Relaxed structures: AgCuO2

In AgCuO2, every O atom was replaced by C or N. Each began in the structure of AgCuO2, and the atoms and the lattice relaxed within its symmetry.

AgCuO2 (C2/m), relaxed in PBEsol (our DFT code):
{"group": "C2/m", "cell": {"a": 6.219, "b": 2.792, "c": 5.801, "beta": 109.57}, "sites": [["Ag", "2a", 0, 0, 0], ["Cu", "2d", 0, 0.5, 0.5], ["O", "4i", 0.134, 0, 0.7112]]}

AgCuO2 (C2/m), relaxed in SOGGA (VASP):
{"group": "C2/m", "cell": {"a": 6.061, "b": 2.801, "c": 5.744, "beta": 109.17}, "sites": [["Ag", "2a", 0, 0, 0], ["Cu", "2d", 0, 0.5, 0.5], ["O", "4i", 0.143, 0, 0.7113]]}

AgCuO2 (C2/m), relaxed in r2SCAN (our DFT code):
{"group": "C2/m", "cell": {"a": 6.183, "b": 2.781, "c": 5.907, "beta": 108.9}, "sites": [["Ag", "2a", 0, 0, 0], ["Cu", "2d", 0, 0.5, 0.5], ["O", "4i", 0.1327, 0, 0.7049]]}

AgCuC2 (C2/m), unstable to distortion according to a learned potential, relaxed in SOGGA (VASP):
{"group": "C2/m", "cell": {"a": 6.614, "b": 2.729, "c": 5.559, "beta": 116.61}, "sites": [["Ag", "2a", 0, 0, 0], ["C", "4i", 0.135, 0.5, 0.7842], ["Cu", "2c", 0, 0, 0.5]]}

AgCuC2 (C2/m), unstable to distortion according to a learned potential, relaxed in r2SCAN (our DFT code):
{"group": "C2/m", "cell": {"a": 6.534, "b": 2.788, "c": 5.624, "beta": 115.17}, "sites": [["Ag", "2a", 0, 0, 0], ["C", "4i", 0.1303, 0.5, 0.7715], ["Cu", "2c", 0, 0, 0.5]]}

AgCuN2 (C2/m), unstable to distortion according to a learned potential, relaxed in SOGGA (VASP):
{"group": "C2/m", "cell": {"a": 6.154, "b": 2.857, "c": 5.607, "beta": 117.45}, "sites": [["Ag", "2a", 0, 0, 0], ["Cu", "2c", 0, 0, 0.5], ["N", "4i", 0.1204, 0.5, 0.7507]]}

AgCuN2 (C2/m), unstable to distortion according to a learned potential, relaxed in r2SCAN (our DFT code):
{"group": "C2/m", "cell": {"a": 6.297, "b": 2.877, "c": 5.764, "beta": 119.56}, "sites": [["Ag", "2a", 0, 0, 0], ["Cu", "2c", 0, 0, 0.5], ["N", "4i", 0.1158, 0.5, 0.7458]]}

AgCuC2 (C2/m), held on the lattice of AgCuO2, relaxed in PBEsol (our DFT code):
{"group": "C2/m", "cell": {"a": 6.219, "b": 2.792, "c": 5.801, "beta": 109.57}, "sites": [["Ag", "2a", 0, 0, 0], ["C", "4i", 0.2429, 0, 0.5777], ["Cu", "2d", 0, 0.5, 0.5]]}

AgCuC2 (C2/m), held on the lattice of AgCuO2, relaxed in SOGGA (VASP):
{"group": "C2/m", "cell": {"a": 6.071, "b": 2.801, "c": 5.743, "beta": 109.35}, "sites": [["Ag", "2a", 0, 0, 0], ["C", "4i", 0.2417, 0, 0.5847], ["Cu", "2d", 0, 0.5, 0.5]]}

AgCuC2 (C2/m), held on the lattice of AgCuO2, relaxed in r2SCAN (our DFT code):
{"group": "C2/m", "cell": {"a": 6.18, "b": 2.781, "c": 5.906, "beta": 108.82}, "sites": [["Ag", "2a", 0, 0, 0], ["C", "4i", 0.242, 0, 0.5773], ["Cu", "2d", 0, 0.5, 0.5]]}
